Relaxed structures: Sr2TiSnO6

In Sr2TiSnO6, every Sn atom was replaced by Zr, Ru or Hf. Each began in the structure of Sr2TiSnO6, and the atoms and the lattice relaxed within its symmetry.

Sr2TiZrO6 (P4mm), unstable to distortion according to a learned potential, relaxed in LDA (VASP):
{"group": "P4mm", "cell": {"a": 5.592, "c": 4.08}, "sites": [["O", "1a", 0, 0, 0.9829], ["O", "1b", 0.5, 0.5, 0.9645], ["O", "4d", 0.2414, 0.2414, 0.4874], ["Sr", "2c", 0, 0.5, 0.9212], ["Ti", "1a", 0, 0, 0.4258], ["Zr", "1b", 0.5, 0.5, 0.4543]]}

Sr2TiRuO6 (P4/mmm), relaxed in LDA (VASP):
{"group": "P4/mmm", "cell": {"a": 5.491, "c": 3.814}, "sites": [["O", "1b", 0, 0, 0.5], ["O", "1d", 0.5, 0.5, 0.5], ["O", "4j", 0.248, 0.248, 0], ["Ru", "1c", 0.5, 0.5, 0], ["Sr", "2e", 0, 0.5, 0.5], ["Ti", "1a", 0, 0, 0]]}

Sr2TiHfO6 (P4mm), unstable to distortion according to a learned potential, relaxed in LDA (VASP):
{"group": "P4mm", "cell": {"a": 5.577, "c": 4.032}, "sites": [["Hf", "1b", 0.5, 0.5, 0.4586], ["O", "1a", 0, 0, 0.9777], ["O", "1b", 0.5, 0.5, 0.9652], ["O", "4d", 0.2428, 0.2428, 0.4809], ["Sr", "2c", 0, 0.5, 0.9327], ["Ti", "1a", 0, 0, 0.429]]}
